Computed properties of Rh2Ni (C2/m)

This crystal was modelled from Co2Ni (C2/m) by replacing Co by Rh.

Method
r2SCAN: meta-GGA DFT (VASP), gave the structure
PBEsol: plane-wave DFT (VASP), relaxed for itself
SevenNet-0: machine-learned potential, relaxed for itself
optPBE-vdW: plane-wave DFT (VASP), at the r2SCAN geometry

Computing times, on virtual CPUs of a shared Intel Xeon server
Method | k-points | One run
r2SCAN (VASP) | 12×12×9 | not given
PBEsol (VASP) | 12×12×9 | not given
optPBE-vdW (VASP) | 12×12×9 | not given
SevenNet-0 | n/a | under 1 s on 1 CPU
PBEsol+DMFT (w2dynamics) | 10×10×6 | 16 min on 16 CPUs
One run is the wall time to compute the 6-atom cell from scratch, at fixed geometry with those k-points, plus any analysis of its bands, orbitals and charges, which differs between methods. DMFT's k-points and times are for primitive cells, which can have fewer atoms, and one run covers its bands and all the iterations of its loop.

r2SCAN tends to overstate a metal's moments. optPBE-vdW is a nonlocal van der Waals functional whose exchange was fitted to molecular dimers. The density of states is a broadened average over interpolated bands, and can be 20% or more from the value at the Fermi level itself. Bulk Rh2Ni was computed with parallel spins. At its relaxed geometry under PBEsol, one antiparallel start ends about 20 meV per magnetic atom higher, and no other order was tried. That test may not hold for r2SCAN, which finds much larger moments.

Structure
The crystal is monoclinic (C2/m). Its primitive cell in POSCAR format:
Rh2Ni
1.0
4.1679 -1.858 0.0132
4.1679 1.858 0.0132
-1.6709 0 5
Rh Ni
4 2
Direct
0 0 0
0 0 0.5
0.3335 0.3335 0.1696
0.6665 0.6665 0.8304
0.3319 0.3319 0.662
0.6681 0.6681 0.338

Properties
Property | Method and value
Formation energy (eV/atom) | r2SCAN gives 0.035, PBEsol gives 0.053, SevenNet-0 gives 0.041
Spin moment per atom (μB) | r2SCAN gives 0.63, PBEsol gives 0.32, optPBE-vdW gives 0.33
Volume per atom (Å³) | r2SCAN gives 12.92, PBEsol gives 12.59, SevenNet-0 gives 13.31
Bulk modulus (GPa) | SevenNet-0 gives 262
Density of states at E_F (states/eV per atom) | r2SCAN gives 1.19, PBEsol gives 1.57, optPBE-vdW gives 1.61

It has no band gap in r2SCAN, and the states at the Fermi level are mainly Rh d and Ni d. Dynamical mean-field theory (PBEsol+DMFT in w2dynamics; U = 8.5 eV and J = 0.93 eV on Ni d; U = 4.5 eV and J = 0.67 eV on Rh d) describes the paramagnet at 600 K. Such results depend on U and J. The paramagnet is a Fermi liquid. It has a mass enhancement of 1.5 and no large unscreened d moment.

Stability
At 0 K, SevenNet-0 finds no imaginary vibration in a supercell of 48 atoms. In r2SCAN it is unstable against its elements.